Relaxed structures: Li2ZnSnS4

In Li2ZnSnS4, one Sn atom in 4 was replaced by Ga or Sb. All runs used one cell of 32 atoms, in which the atoms and the lattice relaxed.

Li2ZnSnS4 (I-4), relaxed in PBE (GPAW):
{"group": "I-4", "cell": {"a": 5.686, "c": 10.852}, "sites": [["Li", "2a", 0, 0, 0], ["Li", "2d", 0, 0.5, 0.75], ["S", "8g", 0.2407, 0.7466, 0.3713], ["Sn", "2b", 0, 0, 0.5], ["Zn", "2c", 0, 0.5, 0.25]]}

Li2ZnSnS4 (I-4), relaxed in SCAN (VASP):
{"group": "I-4", "cell": {"a": 5.615, "c": 10.718}, "sites": [["Li", "2a", 0, 0, 0], ["Li", "2d", 0, 0.5, 0.75], ["S", "8g", 0.2418, 0.746, 0.3709], ["Sn", "2b", 0, 0, 0.5], ["Zn", "2c", 0, 0.5, 0.25]]}

Li2ZnSnS4 (I-4), relaxed in WC (SIESTA):
{"group": "I-4", "cell": {"a": 5.634, "c": 10.773}, "sites": [["Li", "2a", 0, 0, 0], ["Li", "2d", 0, 0.5, 0.75], ["S", "8g", 0.2449, 0.2544, 0.1297], ["Sn", "2b", 0, 0, 0.5], ["Zn", "2c", 0, 0.5, 0.25]]}

Ga substituting for Sn in Li2ZnSnS4 (I-4), 1 in 4, relaxed in PBE (GPAW):
{"group": "I-4", "cell": {"a": 7.981, "c": 21.693}, "sites": [["Ga", "2b", 0, 0, 0.5], ["Li", "4e", 0, 0, 0.2494], ["Li", "4f", 0, 0.5, 0.5017], ["Li", "8g", 0.2453, 0.251, 0.6234], ["S", "8g", 0.005, 0.2514, 0.3146], ["S", "8g", 0.0058, 0.7615, 0.5614], ["S", "8g", 0.0059, 0.7513, 0.0643], ["S", "8g", 0.0086, 0.2525, 0.8151], ["Sn", "2a", 0, 0, 0], ["Sn", "2c", 0, 0.5, 0.25], ["Sn", "2d", 0, 0.5, 0.75], ["Zn", "8g", 0.243, 0.7528, 0.6225]]}

Ga substituting for Sn in Li2ZnSnS4 (I-4), 1 in 4, relaxed in WC (SIESTA):
{"group": "I-4", "cell": {"a": 7.903, "c": 21.528}, "sites": [["Ga", "2b", 0, 0, 0.5], ["Li", "4e", 0, 0, 0.2493], ["Li", "4f", 0, 0.5, 0.5024], ["Li", "8g", 0.2451, 0.2524, 0.6234], ["S", "8g", 0.0023, 0.248, 0.3152], ["S", "8g", 0.004, 0.7609, 0.5611], ["S", "8g", 0.0041, 0.7475, 0.0647], ["S", "8g", 0.0083, 0.2492, 0.8157], ["Sn", "2a", 0, 0, 0], ["Sn", "2c", 0, 0.5, 0.25], ["Sn", "2d", 0, 0.5, 0.75], ["Zn", "8g", 0.2429, 0.7539, 0.6223]]}
